Crystal record: KLaV2O6 (P4/mmm)

The starting structure is that of SrFeO3 (Pm-3m), with Sr replaced by equal parts of K and La and Fe replaced by V in one ordered arrangement.

PBE: plane-wave DFT (our DFT code), gave the structure
AM05+U: plane-wave DFT (VASP; U = 3.25 eV on V d), at the PBE geometry
MACE-MPA-0: machine-learned potential, relaxed for itself

Computing times, on virtual CPUs of a shared Intel Xeon (Granite Rapids) server
Method | k-points | One run
PBE (our DFT code) | 8×8×4 | 1.7 min on 1 CPU
AM05+U (VASP) | 8×8×4 | not given
r2SCAN (our DFT code) | 8×8×4 | 2.5 min on 1 CPU
HSE03 (our DFT code) | 5×5×3 | 98 s on 4 CPUs
MACE-MPA-0 | n/a | under 1 s on 1 CPU
One run is the wall time to compute the 10-atom cell from scratch, at fixed geometry with those k-points, plus any analysis of its bands, orbitals and charges, which differs between methods.

A machine-learned potential finds that this structure, once disturbed, distorts and gains at least 11 meV per atom. Bulk KLaV2O6 was computed with parallel spins. At its relaxed geometry under PBE, the lower of two antiparallel starts ends within 15 meV per magnetic atom, so the true order is left open.

The crystal is tetragonal (P4/mmm). Its primitive cell in JSON:
{"lattice_angstrom": [[3.8705, 0.0, 0.0], [0.0, 3.8705, 0.0], [0.0, 0.0, 7.72]], "species": ["O", "O", "O", "O", "O", "O", "K", "V", "V", "La"], "fractional": [[0.5, 0.5, 0.0], [0.0, 0.5, 0.2352], [0.5, 0.0, 0.2352], [0.5, 0.5, 0.5], [0.0, 0.5, 0.7648], [0.5, 0.0, 0.7648], [0.0, 0.0, 0.5], [0.5, 0.5, 0.2591], [0.5, 0.5, 0.7409], [0.0, 0.0, 0.0]]}

Formation energy (eV/atom): PBE gives −2.633
Spin moment per atom (μB): PBE gives 0.18, AM05+U gives 0.20
Volume per atom (Å³): PBE gives 11.57, MACE-MPA-0 gives 12.03
Bulk modulus (GPa): MACE-MPA-0 gives 172

It has no band gap in PBE, and the states at the Fermi level are mainly V d.

At 0 K, MACE-MPA-0 finds it unstable, with imaginary vibration at the zone centre (down to 187i cm⁻¹).